Relaxed structures: Ga2PSb

In Ga2PSb, every Ga atom was replaced by B, Al or In. Each began in the structure of Ga2PSb, and the atoms and the lattice relaxed within its symmetry.

B2PSb (P3m1), relaxed in PBEsol (VASP):
{"group": "P3m1", "cell": {"a": 3.437, "c": 5.725}, "sites": [["B", "1a", 0, 0, 0.4707], ["B", "1c", "2/3", "1/3", 0.0249], ["P", "1a", 0, 0, 0.1308], ["Sb", "1c", "2/3", "1/3", 0.6255]]}

Al2PSb (P3m1), held on the lattice of Ga2PSb, relaxed in PBEsol (VASP):
{"group": "P3m1", "cell": {"a": 4.069, "c": 6.74}, "sites": [["Al", "1a", 0, 0, 0.4738], ["Al", "1c", "2/3", "1/3", 0.0243], ["P", "1a", 0, 0, 0.1225], ["Sb", "1c", "2/3", "1/3", 0.6314]]}
